Relaxed structures from a DFT study of interstitial Pd in Y2O3 (Ia-3)

They can include metastable forms and reference structures, such as a clean host or a free molecule. Learned potentials proposed many of the starting structures, and made any amorphous part.

A periodic cell (O48PdY32, charge +2), relaxed in r2SCAN:
81
Lattice="0 0 -10.6087 0 10.6087 0 10.6087 0 0" pbc="T T T"
Y 2.62 2.978 -10.595
Y 0.013 5.302 -10.608
Y 5.294 10.594 -10.601
O 3.798 1.361 -9.568
O 6.739 3.853 -9.618
O 1.464 6.688 -9.528
O 6.201 6.68 -9.336
O 4.21 9.106 -9.251
O 8.948 9.147 -9.335
O 9.569 1.485 -9.222
O 1.012 3.829 -9.219
O 6.678 1.036 -9.085
O 3.892 4.233 -9.133
O 1.358 9.591 -9.125
O 9.1 6.527 -8.959
Y 5.258 2.622 -8.313
Y 0.142 8.012 -8.196
Y 2.983 0.007 -7.956
Y 7.565 5.114 -8.015
Pd 7.951 7.946 -7.95
Y 8.333 0.17 -7.888
Y 2.305 5.275 -7.946
Y 5.149 7.879 -7.707
Y 0.032 2.661 -7.59
O 6.799 9.365 -6.945
O 1.398 1.049 -6.769
O 9.22 4.248 -6.818
O 3.931 6.3 -6.776
O 4.277 1.454 -6.683
O 6.329 3.798 -6.681
O 1.079 6.785 -6.65
O 6.951 6.745 -6.569
O 9.696 9.214 -6.568
O 3.825 9.203 -6.374
O 9.159 1.43 -6.285
O 1.491 3.922 -6.334
Y 2.668 2.304 -5.307
Y 7.958 3.003 -5.28
Y 5.283 5.266 -5.282
Y 10.602 5.298 -5.3
Y 2.653 7.611 -5.27
Y 5.275 10.588 -5.294
Y 0.044 0.051 -5.229
Y 8.057 8.33 -5.167
O 6.795 1.349 -4.294
O 3.847 3.921 -4.295
O 9.119 6.674 -4.227
O 1.524 9.235 -4.209
O 6.356 9.1 -3.952
O 1.105 1.541 -3.872
O 9.561 3.81 -3.911
O 4.263 6.769 -3.941
O 3.953 0.996 -3.838
O 6.679 4.249 -3.811
O 1.369 6.338 -3.806
O 9.259 9.568 -3.736
Y 5.303 2.625 -3.005
Y 0.029 7.945 -2.957
Y 2.968 5.274 -2.667
Y 2.319 0.006 -2.625
Y 7.598 0.006 -2.647
Y 8.3 5.275 -2.646
Y 10.593 2.655 -2.288
Y 5.258 7.945 -2.337
O 6.639 6.326 -1.557
O 9.217 1.031 -1.482
O 1.334 4.284 -1.455
O 3.92 9.554 -1.487
O 6.336 1.472 -1.382
O 4.184 3.741 -1.421
O 1.025 9.12 -1.35
O 9.539 6.788 -1.342
O 3.763 6.656 -1.085
O 6.782 9.218 -1.066
O 1.442 1.36 -0.997
O 9.103 3.932 -1
Y 5.247 5.233 -0.065
Y 7.839 7.565 -0.125
Y 0.003 0.014 -0.011
Y 7.939 2.28 -0.014
Y 2.636 8.28 -0.023

A periodic cell (O48PdY32, charge +2, atomic moments summing to 1.9 μB), relaxed in r2SCAN:
81
Lattice="0 0 -10.6087 0 10.6087 0 10.6087 0 0" pbc="T T T"
Y 2.648 2.989 -10.607
Y 5.294 10.601 -10.606
O 3.803 1.372 -9.566
O 6.767 3.908 -9.586
O 1.505 6.668 -9.553
O 9.054 9.208 -9.473
O 9.552 1.502 -9.228
O 1.042 3.801 -9.222
O 6.43 6.842 -9.212
O 4.226 9.102 -9.236
O 6.664 1.059 -9.107
O 3.924 4.267 -9.12
O 9.211 6.425 -9.056
O 1.376 9.58 -9.131
Y 5.266 2.639 -8.302
Y 0.152 7.953 -8.285
Y 2.98 0.016 -7.96
Y 7.614 5.133 -7.96
Pd 7.949 7.946 -7.951
Y 8.283 0.15 -7.943
Y 2.308 5.267 -7.942
Y 0.023 2.643 -7.599
Y 5.137 7.939 -7.617
O 1.365 1.015 -6.781
O 9.233 4.224 -6.795
O 3.913 6.311 -6.771
O 6.686 9.467 -6.846
O 4.246 1.481 -6.679
O 6.346 3.78 -6.673
O 1.062 6.789 -6.666
O 9.468 9.049 -6.69
O 6.843 6.684 -6.43
O 9.13 1.374 -6.316
O 1.486 3.91 -6.336
O 3.784 9.224 -6.349
Y 5.272 0.003 -5.293
Y 2.64 2.293 -5.295
Y 7.957 2.977 -5.273
Y 5.289 5.267 -5.287
Y 10.604 5.29 -5.296
Y 2.645 7.593 -5.269
Y 0.004 10.601 -5.276
Y 7.941 8.279 -5.14
O 6.778 1.363 -4.271
O 3.817 3.916 -4.264
O 1.482 9.213 -4.251
O 9.104 6.66 -4.23
O 1.024 1.465 -3.922
O 9.563 3.799 -3.916
O 4.272 6.775 -3.925
O 6.315 9.127 -3.915
O 3.919 1.023 -3.819
O 6.677 4.244 -3.807
O 1.375 6.331 -3.806
O 9.225 9.547 -3.786
Y 5.293 2.64 -2.992
Y 0.016 7.936 -2.983
Y 7.597 0.02 -2.645
Y 2.993 5.293 -2.647
Y 8.301 5.262 -2.648
Y 2.295 10.598 -2.647
Y 10.604 2.642 -2.3
Y 5.272 7.956 -2.311
O 9.22 1.038 -1.487
O 1.369 4.26 -1.473
O 6.672 6.343 -1.508
O 3.913 9.56 -1.488
O 6.334 1.483 -1.377
O 4.264 3.817 -1.371
O 9.583 6.764 -1.378
O 1.017 9.115 -1.368
O 6.794 9.231 -1.063
O 1.472 1.366 -1.029
O 9.119 3.919 -1.022
O 3.807 6.678 -1.042
Y 7.957 7.612 -0.154
Y -0.001 0.015 -0.006
Y 7.941 2.305 -0.021
Y 0.016 5.28 0
Y 5.285 5.29 -0.017
Y 2.644 8.298 -0.025

A periodic cell (O48PdY32, charge +4), relaxed in r2SCAN:
81
Lattice="0 0 -10.6087 0 10.6087 0 10.6087 0 0" pbc="T T T"
O 3.818 1.382 -9.581
O 6.781 3.933 -9.622
O 1.503 6.675 -9.555
O 4.225 9.096 -9.267
O 8.908 9.155 -9.342
O 9.557 1.491 -9.24
O 1.056 3.801 -9.234
O 6.586 7.008 -9.168
O 1.375 9.612 -9.152
O 6.665 1.085 -9.108
O 3.941 4.295 -9.146
O 9.17 6.574 -8.906
Y 5.262 2.66 -8.319
Y 0.242 7.976 -8.268
Y 3.002 0.032 -7.979
Y 7.662 5.068 -7.986
Pd 7.965 7.95 -7.963
Y 8.271 0.227 -7.94
Y 2.323 5.26 -7.949
Y 5.078 7.927 -7.66
Y 0.061 2.63 -7.609
O 6.759 9.33 -7.019
O 1.383 0.997 -6.781
O 9.268 4.208 -6.819
O 3.949 6.288 -6.774
O 9.342 8.893 -6.758
O 4.268 1.492 -6.693
O 6.374 3.803 -6.688
O 1.097 6.806 -6.661
O 7.018 6.747 -6.584
O 3.818 9.226 -6.371
O 9.154 1.36 -6.304
O 1.505 3.909 -6.347
Y 5.246 0.023 -5.277
Y 2.654 2.301 -5.31
Y 7.983 2.986 -5.271
Y 5.28 5.23 -5.279
Y 0.019 5.286 -5.3
Y 2.676 7.597 -5.261
Y 0.039 0.028 -5.245
Y 7.942 8.253 -5.076
O 6.782 1.368 -4.308
O 3.838 3.918 -4.284
O 1.505 9.221 -4.265
O 9.113 6.648 -4.22
O 1.037 1.467 -3.932
O 9.584 3.802 -3.921
O 4.31 6.767 -3.939
O 6.305 9.138 -3.946
O 3.934 1.021 -3.837
O 6.696 4.251 -3.814
O 1.399 6.334 -3.816
O 9.243 9.542 -3.816
Y 5.312 2.64 -3.003
Y 0.047 7.934 -2.995
Y 7.612 0.043 -2.675
Y 3.008 5.299 -2.666
Y 2.318 10.602 -2.652
Y 8.321 5.248 -2.645
Y 0.012 2.653 -2.314
Y 5.276 7.965 -2.321
O 9.237 1.04 -1.505
O 1.391 4.271 -1.483
O 6.691 6.357 -1.501
O 3.926 9.567 -1.501
O 6.349 1.489 -1.398
O 4.287 3.824 -1.386
O 9.625 6.761 -1.371
O 1.013 9.135 -1.379
O 3.818 6.68 -1.051
O 6.82 9.252 -1.098
O 1.485 1.373 -1.034
O 9.151 3.924 -1.01
Y 7.989 7.647 -0.24
Y 5.283 5.263 -0.074
Y 2.646 8.303 -0.057
Y 5.304 0.007 -0.018
Y 0.043 0.062 -0.036
Y 7.949 2.306 -0.047
Y 2.67 2.991 -0.007
Y 0.079 5.268 -0.043

A periodic cell (O48PdY32), relaxed in r2SCAN:
81
Lattice="0 0 -10.6087 0 10.6087 0 10.6087 0 0" pbc="T T T"
Y 2.625 2.97 -10.592
O 3.856 1.381 -9.59
O 6.783 3.921 -9.567
O 1.488 6.616 -9.593
O 9.047 9.207 -9.588
O 1.308 9.326 -9.356
O 9.515 1.526 -9.251
O 1.028 3.81 -9.224
O 6.321 6.783 -9.235
O 4.268 9.101 -9.244
O 6.659 1.031 -9.12
O 3.916 4.252 -9.114
O 9.192 6.296 -9.141
Y 5.313 2.67 -8.311
Y 10.553 7.861 -8.316
Y 8.282 -0.001 -7.958
Y 2.307 5.304 -7.957
Y 7.575 5.304 -7.957
Pd 0.704 10.606 -7.952
Y 3.227 10.608 -7.96
Y 10.554 2.746 -7.599
Y 5.314 7.94 -7.604
O 9.192 4.311 -6.774
O 3.916 6.358 -6.801
O 6.659 9.578 -6.795
O 4.265 1.507 -6.672
O 6.321 3.825 -6.68
O 1.027 6.799 -6.692
O 9.518 9.086 -6.664
O 1.303 1.286 -6.554
O 9.044 1.404 -6.328
O 1.489 3.995 -6.321
O 6.782 6.688 -6.348
O 3.856 9.228 -6.326
Y 5.312 0.012 -5.273
Y 7.93 3.021 -5.293
Y 5.285 5.323 -5.298
Y 10.596 5.325 -5.294
Y 2.624 7.641 -5.323
Y 7.935 8.3 -5.303
Y 10.54 0.045 -5.207
Y 2.646 2.363 -5.241
O 9.088 6.684 -4.26
O 1.464 9.255 -4.28
O 6.786 1.394 -4.248
O 3.818 3.957 -4.238
O 9.559 3.814 -3.921
O 4.235 6.814 -3.939
O 6.327 9.12 -3.928
O 3.925 1.066 -3.795
O 1.044 1.509 -3.848
O 6.664 4.28 -3.805
O 1.37 6.357 -3.814
O 9.192 9.558 -3.779
Y 5.3 2.668 -2.983
Y 10.592 7.949 -3.015
Y 2.304 0 -2.652
Y 7.576 0.001 -2.654
Y 2.98 5.306 -2.653
Y 8.29 5.304 -2.652
Y 10.59 2.66 -2.289
Y 5.298 7.942 -2.326
O 9.192 1.049 -1.526
O 1.37 4.25 -1.495
O 6.664 6.332 -1.502
O 1.043 9.101 -1.455
O 3.925 9.545 -1.509
O 6.326 1.489 -1.38
O 4.235 3.795 -1.369
O 9.558 6.795 -1.384
O 3.82 6.653 -1.066
O 6.787 9.214 -1.062
O 1.467 1.356 -1.025
O 9.088 3.925 -1.043
Y 2.645 8.247 -0.066
Y 10.543 10.568 -0.094
Y 7.933 2.308 -0.004
Y 5.287 5.285 -0.009
Y 10.599 5.284 -0.014
Y 7.929 7.59 -0.013
Y 5.314 10.597 -0.033

A periodic cell (O48PdY32, charge -2), relaxed in r2SCAN:
81
Lattice="0 0 -10.6087 0 10.6087 0 10.6087 0 0" pbc="T T T"
Y 0.075 0.076 -10.538
O 4.048 1.471 -9.967
O 6.78 3.921 -9.611
O 1.487 6.702 -9.595
O 9.133 9.258 -9.57
O 3.916 4.482 -9.27
O 6.35 6.803 -9.271
O 4.294 9.068 -9.26
O 9.516 1.491 -9.205
O 0.693 4.029 -9.194
O 6.701 1.016 -9.129
O 9.195 6.402 -9.132
O 1.411 9.519 -9.128
Y 5.215 2.645 -8.376
Pd 2.334 2.324 -8.262
Y 0.001 7.959 -8.309
Y 2.245 5.217 -7.967
Y 7.578 5.298 -8.006
Y 8.279 10.591 -7.951
Y 3.043 10.478 -7.925
Y 10.475 2.704 -7.594
Y 5.293 7.893 -7.623
O 9.134 4.312 -6.776
O 3.879 6.301 -6.807
O 6.682 9.492 -6.818
O 4.497 1.337 -6.7
O 6.305 3.81 -6.736
O 1.008 6.782 -6.693
O 9.537 9.083 -6.673
O 1.497 0.605 -6.532
O 6.773 6.646 -6.369
O 9.084 1.365 -6.331
O 3.856 9.126 -6.307
O 1.332 3.916 -6.138
Y 2.644 2.234 -5.402
Y 5.257 5.257 -5.356
Y 7.894 2.991 -5.326
Y 10.54 5.319 -5.297
Y 2.61 7.588 -5.317
Y 7.947 8.257 -5.316
Y 5.319 10.539 -5.295
Y 10.573 10.583 -5.243
O 6.808 1.346 -4.266
O 3.807 3.879 -4.315
O 9.069 6.681 -4.229
O 1.485 9.19 -4.197
O 4.244 6.772 -3.969
O 1.014 1.491 -3.911
O 9.489 3.798 -3.938
O 6.387 9.068 -3.931
O 3.921 1.006 -3.832
O 6.644 4.244 -3.841
O 1.343 6.35 -3.812
O 9.214 9.504 -3.778
Y 5.291 2.61 -3.029
Y 10.6 7.96 -2.969
Y 2.303 0.004 -2.655
Y 2.989 5.287 -2.723
Y 8.254 5.3 -2.669
Y 7.644 10.599 -2.657
Y 5.296 7.947 -2.357
Y 10.585 2.664 -2.336
O 1.349 4.297 -1.55
O 9.257 1.04 -1.479
O 4.294 3.845 -1.481
O 6.677 6.384 -1.544
O 3.937 9.537 -1.532
O 6.405 1.483 -1.424
O 9.502 6.838 -1.401
O 1.038 9.137 -1.352
O 1.481 1.417 -1.093
O 9.078 3.943 -1.077
O 3.793 6.678 -1.122
O 6.833 9.215 -1.108
Y 2.665 3.048 -0.115
Y 5.313 5.314 -0.075
Y 7.953 2.303 -0.009
Y 10.581 5.375 -0.048
Y 7.955 7.646 -0.013
Y 2.661 8.28 -0.024
Y 5.364 10.575 -0.033

A periodic cell (O48PdY32, charge -4), relaxed in r2SCAN:
81
Lattice="0 0 -10.6087 0 10.6087 0 10.6087 0 0" pbc="T T T"
Y 2.66 2.934 -10.603
Y 7.922 7.608 -10.563
Y 2.667 8.297 -10.595
Y 5.456 10.454 -10.456
O 9.396 9.131 -9.958
O 6.769 3.861 -9.617
O 1.499 6.654 -9.603
O 3.852 1.329 -9.545
O 9.112 5.943 -9.411
O 9.596 1.491 -9.256
O 1.056 3.768 -9.267
O 4.187 9.093 -9.178
O 6.734 1.118 -9.096
O 3.891 4.169 -9.117
O 5.946 6.504 -9.116
O 1.441 9.618 -9.148
Y 5.318 2.633 -8.297
Y 10.6 7.932 -8.313
Y 2.321 5.295 -7.981
Y 8.306 10.557 -7.996
Y 2.987 0.007 -7.933
Y 7.596 5.313 -7.932
Pd 8.008 7.903 -7.904
Y 10.592 2.659 -7.618
Y 5.351 7.992 -7.605
O 1.414 1.131 -6.796
O 9.175 4.172 -6.821
O 3.87 6.295 -6.773
O 9.977 9.415 -6.807
O 6.309 3.803 -6.655
O 1.129 6.821 -6.737
O 4.243 1.535 -6.646
O 6.786 9.957 -6.511
O 1.446 3.977 -6.37
O 9.134 1.432 -6.3
O 3.811 9.256 -6.316
O 6.504 6.797 -5.94
Y 10.443 5.469 -5.47
Y 0.015 0.081 -5.285
Y 2.636 2.372 -5.311
Y 7.931 2.984 -5.297
Y 5.224 5.284 -5.284
Y 2.646 7.617 -5.321
Y 7.976 8.313 -5.31
Y 5.28 0.021 -5.225
O 6.795 1.411 -4.173
O 3.758 3.919 -4.196
O 9.09 6.739 -4.174
O 1.532 9.264 -4.249
O 9.543 3.856 -3.976
O 1.104 1.546 -3.921
O 1.328 6.365 -3.857
O 4.175 6.795 -3.888
O 6.29 9.145 -3.861
O 3.916 1.11 -3.76
O 6.646 4.246 -3.767
O 9.255 9.603 -3.806
Y 0.008 7.98 -2.985
Y 5.308 2.641 -2.935
Y 2.933 5.31 -2.665
Y 8.296 5.321 -2.66
Y 2.367 10.604 -2.645
Y 7.614 10.594 -2.635
Y 10.601 2.667 -2.371
Y 5.298 7.93 -2.313
O 9.265 1.06 -1.536
O 1.385 4.197 -1.547
O 6.658 6.314 -1.489
O 3.973 9.547 -1.453
O 4.195 3.759 -1.385
O 9.617 6.777 -1.433
O 1.129 9.118 -1.412
O 6.366 1.453 -1.33
O 1.544 1.387 -1.113
O 9.114 3.89 -1.13
O 3.772 6.647 -1.057
O 6.819 9.176 -1.118
Y 0.019 5.283 -0.081
Y 0.08 0.024 -0.021
Y 7.981 2.314 -0.006
Y 5.285 5.223 -0.021

A periodic cell (O48PdY32, charge -3, atomic moments summing to 0.6 μB), relaxed in r2SCAN:
81
Lattice="0 0 -10.6087 0 10.6087 0 10.6087 0 0" pbc="T T T"
Y 7.935 2.303 -10.607
Y 0.149 0.149 -10.465
O 4.084 1.497 -9.993
O 6.767 3.929 -9.607
O 1.486 6.694 -9.611
O 9.155 9.272 -9.567
O 3.884 4.529 -9.34
O 6.356 6.816 -9.275
O 4.301 9.069 -9.268
O 9.463 1.512 -9.191
O 6.693 1 -9.129
O 0.641 4.077 -9.143
O 9.181 6.41 -9.13
O 1.428 9.465 -9.107
Pd 2.294 2.289 -8.306
Y 5.154 2.682 -8.341
Y 0.011 7.941 -8.311
Y 7.581 5.295 -8.005
Y 8.271 10.589 -7.955
Y 2.276 5.156 -7.929
Y 3.037 10.479 -7.934
Y 10.477 2.69 -7.593
Y 5.291 7.895 -7.623
O 9.127 4.322 -6.763
O 3.871 6.341 -6.824
O 6.693 9.473 -6.816
O 4.537 1.27 -6.731
O 6.343 3.79 -6.743
O 1.009 6.77 -6.685
O 9.543 9.07 -6.671
O 1.518 0.594 -6.507
O 6.762 6.633 -6.367
O 9.08 1.353 -6.32
O 3.863 9.121 -6.296
O 1.269 3.885 -6.091
Y 2.683 2.271 -5.46
Y 5.202 5.202 -5.41
Y 7.896 2.991 -5.325
Y 10.53 5.324 -5.289
Y 2.611 7.587 -5.319
Y 7.949 8.248 -5.317
Y 5.326 10.528 -5.292
Y 10.58 10.583 -5.243
O 6.818 1.34 -4.261
O 3.788 3.87 -4.272
O 9.066 6.687 -4.215
O 1.485 9.181 -4.198
O 4.245 6.76 -3.981
O 1 1.491 -3.919
O 9.475 3.801 -3.926
O 6.631 4.245 -3.852
O 6.4 9.063 -3.928
O 3.93 1.007 -3.847
O 1.339 6.355 -3.798
O 9.219 9.505 -3.775
Y 5.291 2.61 -3.029
Y 10.605 7.97 -2.95
Y 2.303 0.012 -2.674
Y 2.989 5.287 -2.718
Y 8.246 5.298 -2.668
Y 7.663 10.604 -2.647
Y 5.295 7.946 -2.367
Y 10.586 2.661 -2.342
O 9.27 1.047 -1.459
O 4.311 3.853 -1.486
O 1.344 4.301 -1.544
O 6.684 6.398 -1.549
O 3.942 9.541 -1.547
O 6.408 1.483 -1.435
O 9.501 6.842 -1.397
O 1.046 9.158 -1.341
O 1.505 1.429 -1.147
O 9.066 3.946 -1.072
O 3.797 6.689 -1.139
O 6.836 9.218 -1.113
Y 2.667 3.038 -0.12
Y 5.319 5.323 -0.086
Y 10.58 5.375 -0.04
Y 7.966 7.665 -0.011
Y 2.659 8.271 -0.026
Y 5.367 10.58 -0.034

A periodic cell (O48PdY32, charge -1, atomic moments summing to 0.8 μB), relaxed in r2SCAN:
81
Lattice="0 0 -10.6087 0 10.6087 0 10.6087 0 0" pbc="T T T"
Y 0.051 0.05 -10.566
O 3.894 1.364 -9.743
O 6.784 3.916 -9.597
O 1.488 6.676 -9.587
O 9.133 9.245 -9.582
O 3.932 4.44 -9.284
O 6.358 6.8 -9.266
O 4.287 9.062 -9.255
O 9.527 1.49 -9.206
O 0.87 3.896 -9.248
O 6.676 1.027 -9.126
O 9.211 6.359 -9.126
O 1.409 9.527 -9.125
Pd 2.313 2.311 -8.305
Y 5.22 2.669 -8.329
Y 0.005 7.946 -8.319
Y 7.579 5.294 -7.994
Y 8.273 10.586 -7.963
Y 2.286 5.219 -7.945
Y 3.065 10.469 -7.946
Y 5.305 7.894 -7.622
Y 10.471 2.668 -7.549
O 9.144 4.288 -6.78
O 3.896 6.314 -6.812
O 6.679 9.503 -6.816
O 1.363 0.874 -6.72
O 4.44 1.33 -6.683
O 6.314 3.801 -6.718
O 1.018 6.784 -6.699
O 9.553 9.091 -6.689
O 6.785 6.651 -6.362
O 9.061 1.358 -6.327
O 3.833 9.144 -6.326
O 1.33 3.932 -6.172
Y 2.67 2.286 -5.396
Y 7.895 2.993 -5.308
Y 5.267 5.267 -5.347
Y 10.542 5.33 -5.297
Y 2.62 7.579 -5.32
Y 7.953 8.275 -5.316
Y 5.317 10.542 -5.285
Y 10.589 10.589 -5.285
O 6.799 1.348 -4.257
O 3.801 3.896 -4.3
O 1.487 9.212 -4.258
O 9.074 6.694 -4.23
O 4.252 6.785 -3.963
O 1.028 1.488 -3.938
O 9.506 3.8 -3.935
O 6.383 9.073 -3.921
O 3.916 1.018 -3.83
O 6.652 4.253 -3.83
O 1.348 6.358 -3.814
O 9.221 9.544 -3.802
Y 5.295 2.62 -3.036
Y 10.598 7.965 -2.985
Y 2.296 0.003 -2.67
Y 2.992 5.307 -2.719
Y 8.276 5.298 -2.662
Y 7.629 10.597 -2.651
Y 10.585 2.651 -2.342
Y 5.298 7.951 -2.339
O 1.358 4.287 -1.552
O 9.244 1.032 -1.482
O 4.288 3.833 -1.471
O 6.694 6.382 -1.54
O 3.925 9.552 -1.524
O 6.358 1.487 -1.403
O 9.542 6.813 -1.393
O 1.034 9.132 -1.37
O 1.49 1.408 -1.09
O 9.092 3.925 -1.061
O 3.8 6.679 -1.109
O 6.811 9.221 -1.073
Y 2.669 3.065 -0.147
Y 5.329 5.317 -0.072
Y 7.945 2.295 -0.002
Y 10.588 5.33 -0.025
Y 7.964 7.63 -0.018
Y 2.651 8.272 -0.029
Y 5.329 10.589 -0.026

A periodic cell (O48PdY32, charge +1, atomic moments summing to 1 μB), relaxed in r2SCAN:
81
Lattice="0 0 -10.6087 0 10.6087 0 10.6087 0 0" pbc="T T T"
Y 2.625 2.979 -10.602
Y 10.602 5.304 -10.596
Y 5.299 10.593 -10.598
O 3.801 1.361 -9.567
O 6.756 3.868 -9.597
O 1.49 6.678 -9.545
O 9.067 9.202 -9.473
O 6.221 6.696 -9.298
O 9.57 1.5 -9.223
O 1.023 3.818 -9.22
O 4.226 9.109 -9.238
O 6.681 1.034 -9.099
O 3.902 4.233 -9.125
O 9.171 6.403 -9.075
O 1.378 9.578 -9.126
Y 5.271 2.622 -8.308
Y 0.112 7.983 -8.249
Y 2.983 0.005 -7.954
Y 7.568 5.161 -7.987
Pd 7.949 7.945 -7.951
Y 8.33 0.121 -7.915
Y 2.305 5.277 -7.948
Y 5.177 7.909 -7.653
Y 0.018 2.661 -7.593
O 1.387 1.049 -6.777
O 9.216 4.248 -6.803
O 3.911 6.314 -6.777
O 6.726 9.488 -6.828
O 4.265 1.464 -6.681
O 6.328 3.783 -6.679
O 1.061 6.782 -6.664
O 9.677 9.195 -6.604
O 6.831 6.689 -6.43
O 3.799 9.213 -6.357
O 9.142 1.414 -6.305
O 1.488 3.921 -6.335
Y 0.026 0.034 -5.251
Y 2.663 2.303 -5.3
Y 7.952 2.994 -5.284
Y 5.299 5.289 -5.293
Y 10.599 5.298 -5.303
Y 2.641 7.606 -5.278
Y 5.295 10.587 -5.307
Y 8.01 8.318 -5.191
O 6.794 1.356 -4.274
O 3.831 3.92 -4.281
O 9.114 6.674 -4.238
O 1.511 9.234 -4.221
O 1.083 1.524 -3.887
O 9.562 3.805 -3.917
O 4.256 6.779 -3.934
O 6.347 9.106 -3.923
O 3.942 1.012 -3.825
O 6.678 4.248 -3.809
O 1.367 6.337 -3.807
O 9.243 9.564 -3.756
Y 5.297 2.63 -3.003
Y 0.019 7.948 -2.971
Y 2.973 5.276 -2.663
Y 8.3 5.278 -2.652
Y 2.315 0.007 -2.631
Y 7.597 0.004 -2.641
Y 10.601 2.652 -2.29
Y 5.269 7.944 -2.322
O 9.219 1.034 -1.484
O 1.347 4.27 -1.468
O 6.654 6.327 -1.537
O 3.921 9.555 -1.486
O 6.336 1.477 -1.376
O 4.205 3.759 -1.406
O 9.551 6.785 -1.371
O 1.033 9.112 -1.36
O 3.778 6.657 -1.072
O 6.783 9.216 -1.056
O 1.458 1.362 -1.012
O 9.103 3.925 -1.019
Y 7.888 7.573 -0.102
Y 7.946 2.288 -0.009
Y 5.263 5.248 -0.042
Y 2.647 8.285 -0.016
Y 10.598 10.602 0

A periodic cell (O48PdY32, charge +3, atomic moments summing to 1 μB), relaxed in r2SCAN:
81
Lattice="0 0 -10.6087 0 10.6087 0 10.6087 0 0" pbc="T T T"
Y 2.646 2.989 -10.6
O 3.799 1.372 -9.569
O 6.751 3.889 -9.611
O 1.479 6.681 -9.538
O 6.386 6.813 -9.258
O 8.924 9.152 -9.344
O 9.552 1.492 -9.225
O 1.029 3.812 -9.222
O 4.215 9.096 -9.249
O 6.659 1.059 -9.091
O 3.912 4.274 -9.13
O 1.36 9.601 -9.133
O 9.135 6.54 -8.934
Y 5.248 2.643 -8.309
Y 0.184 7.988 -8.239
Y 2.986 0.018 -7.963
Y 7.609 5.083 -7.991
Pd 7.949 7.945 -7.951
Y 8.289 0.199 -7.912
Y 2.303 5.264 -7.939
Y 5.105 7.904 -7.662
Y 0.041 2.64 -7.593
O 6.763 9.352 -6.969
O 1.377 1.01 -6.772
O 9.238 4.224 -6.811
O 3.929 6.291 -6.768
O 4.261 1.47 -6.68
O 6.346 3.791 -6.677
O 1.075 6.795 -6.652
O 6.974 6.738 -6.558
O 9.51 9.078 -6.645
O 3.809 9.21 -6.364
O 9.146 1.394 -6.292
O 1.489 3.91 -6.333
Y 0.016 0.01 -5.252
Y 5.248 0 -5.277
Y 2.644 2.294 -5.302
Y 7.963 2.988 -5.265
Y 5.274 5.242 -5.277
Y 0 5.288 -5.293
Y 2.658 7.593 -5.256
Y 7.981 8.29 -5.115
O 6.776 1.355 -4.297
O 3.829 3.914 -4.277
O 9.104 6.657 -4.221
O 1.497 9.216 -4.243
O 1.045 1.484 -3.906
O 9.566 3.804 -3.911
O 4.285 6.764 -3.932
O 6.32 9.119 -3.941
O 3.929 1.01 -3.827
O 6.679 4.25 -3.809
O 1.377 6.329 -3.803
O 9.238 9.548 -3.764
Y 5.303 2.635 -2.994
Y 0.03 7.933 -2.97
Y 7.596 0.026 -2.654
Y 2.989 5.292 -2.652
Y 8.301 5.255 -2.639
Y 2.3 10.599 -2.64
Y 10.595 2.647 -2.299
Y 5.258 7.957 -2.323
O 9.218 1.032 -1.484
O 1.36 4.273 -1.466
O 6.66 6.343 -1.53
O 3.912 9.563 -1.489
O 6.331 1.477 -1.383
O 4.245 3.798 -1.388
O 9.576 6.771 -1.353
O 1.004 9.126 -1.36
O 6.793 9.233 -1.073
O 1.459 1.368 -1.016
O 9.121 3.927 -0.997
O 3.791 6.675 -1.049
Y 7.916 7.601 -0.179
Y 0.015 0.04 -0.015
Y 7.933 2.294 -0.028
Y 0.04 5.282 -0.016
Y 5.272 5.273 -0.042
Y 2.631 8.298 -0.036
Y 5.289 10.604 0

A periodic cell (O48PdY32), relaxed in r2SCAN:
81
Lattice="0 0 -10.6087 0 10.6087 0 10.6087 0 0" pbc="T T T"
Y 7.902 7.455 -10.601
Y 2.659 8.27 -10.603
Y 0.369 0.218 -10.468
O 3.759 1.36 -9.582
O 6.784 3.9 -9.587
O 1.478 6.665 -9.563
O 8.895 8.993 -9.303
O 9.608 1.541 -9.202
O 1.057 3.786 -9.228
O 6.293 6.727 -9.217
O 4.262 9.105 -9.23
O 6.654 1.051 -9.101
O 3.922 4.263 -9.113
O 9.218 6.235 -9.12
O 1.383 9.512 -9.043
Y 5.29 2.641 -8.314
Y 10.568 7.902 -8.285
Y 2.296 5.301 -7.952
Y 7.585 5.265 -7.954
Y 8.278 0.01 -7.927
Y 3.014 10.591 -7.932
Y 10.601 2.682 -7.574
Y 5.303 7.94 -7.615
O 1.374 1.045 -6.822
O 9.211 4.279 -6.77
O 3.908 6.347 -6.801
O 6.668 9.565 -6.799
O 4.249 1.485 -6.7
O 6.321 3.794 -6.693
O 1.028 6.788 -6.675
O 9.579 9.11 -6.653
O 6.789 6.669 -6.353
O 9.111 1.392 -6.326
O 1.484 3.946 -6.328
O 3.799 9.215 -6.341
Y 10.598 -0.001 -5.312
Y 2.644 2.312 -5.323
Y 7.942 3.01 -5.31
Y 5.286 5.302 -5.315
Y 10.593 5.337 -5.284
Y 2.62 7.613 -5.298
Y 7.955 8.29 -5.321
Y 5.279 10.603 -5.335
O 6.749 1.397 -4.324
O 3.793 3.928 -4.276
O 1.468 9.232 -4.251
O 9.103 6.705 -4.239
O 1.049 1.503 -3.963
O 6.308 9.1 -3.962
O 9.557 3.83 -3.942
O 4.231 6.785 -3.949
O 3.924 1.044 -3.838
O 6.672 4.264 -3.828
O 1.344 6.384 -3.782
O 9.193 9.578 -3.844
Y 5.286 2.661 -3.02
Y 10.564 8.018 -2.926
Y 7.524 0.002 -2.779
Y 2.974 5.312 -2.672
Y 8.299 5.294 -2.663
Y 2.326 10.605 -2.69
Y 0.015 2.685 -2.365
Y 5.265 7.93 -2.326
O 9.24 1.126 -1.636
O 1.381 4.28 -1.502
O 6.647 6.286 -1.515
O 3.911 9.555 -1.506
O 6.314 1.487 -1.409
O 4.258 3.818 -1.405
O 9.559 6.759 -1.369
O 1.09 9.185 -1.327
O 1.593 1.465 -1.139
O 9.116 3.919 -1.055
O 3.789 6.667 -1.051
O 6.67 9.131 -1.068
Pd 8.66 10.105 -0.43
Y 7.961 2.296 -0.026
Y 2.685 3.047 -0.014
Y 0 5.271 -0.003
Y 5.285 5.274 -0.014
Y 5.291 10.598 -0.015
